Monoclinic Y4N2STe2 from first principles

The starting structure is a calculated one, made by putting other elements into a structure from the Materials Project or the Crystallography Open Database and relaxing it with the learned potential PET-OMat.

HSE06: hybrid DFT (VASP), gave the structure
r2SCAN: meta-GGA DFT (VASP), relaxed for itself
PET-MAD-S 1.6: machine-learned potential, relaxed for itself
PBEsol: plane-wave DFT (Quantum ESPRESSO), relaxed for itself

Computing times, on virtual CPUs of a shared Intel Xeon server
Method | k-points | One run
HSE06 (VASP) | 3×3×3 | not given
PBEsol (Quantum ESPRESSO) | 7×7×7 | 4.2 min on 8 CPUs
r2SCAN (VASP) | 7×7×7 | not given
PET-MAD-S 1.6 | n/a | under 1 s on 1 CPU
One run is the wall time to compute the 9-atom cell from scratch, at fixed geometry with those k-points, plus any analysis of its bands, orbitals and charges, which differs between methods. Semilocal runs correct the energies, forces and stresses of HSE06 (VASP) for a coarse k-mesh, and a single run's time leaves them out.

Spin-orbit coupling is left out of the properties listed below, though the crystal holds Te. The formation energy's elemental references include the S8 molecule. The HSE06 k-mesh is coarse, which can put its gap about 0.1 eV off.

{"space_group": "C2/m (No. 12)", "abc_angstrom": [13.841, 4.005, 10.383], "angles": [90, 131.25, 90], "sites": [["N", "4i", 0.2935, 0, 0.6415], ["S", "2a", 0, 0, 0], ["Y", "4i", 0.1222, 0, 0.3632], ["Y", "4i", 0.6908, 0, 0.1402], ["Te", "4i", 0.3948, 0, 0.2396]]}

At 0 K, PET-MAD-S 1.6 finds no imaginary vibration in a supercell of 18 atoms.

Band gap (eV): HSE06 gives 1.57, r2SCAN gives 1.18, PBEsol gives 0.60
Formation energy (eV/atom): HSE06 gives −1.917, r2SCAN gives −1.998, PET-MAD-S 1.6 gives −1.999, PBEsol gives −1.769
Volume per atom (Å³): HSE06 gives 24.04, r2SCAN gives 24.28, PET-MAD-S 1.6 gives 24.23, PBEsol gives 23.30
Bulk modulus (GPa): PET-MAD-S 1.6 gives 62
Harmonic-mean electron mass (m_e): r2SCAN gives 0.633
Harmonic-mean hole mass (m_e): r2SCAN gives 0.39

In HSE06 the gap is indirect.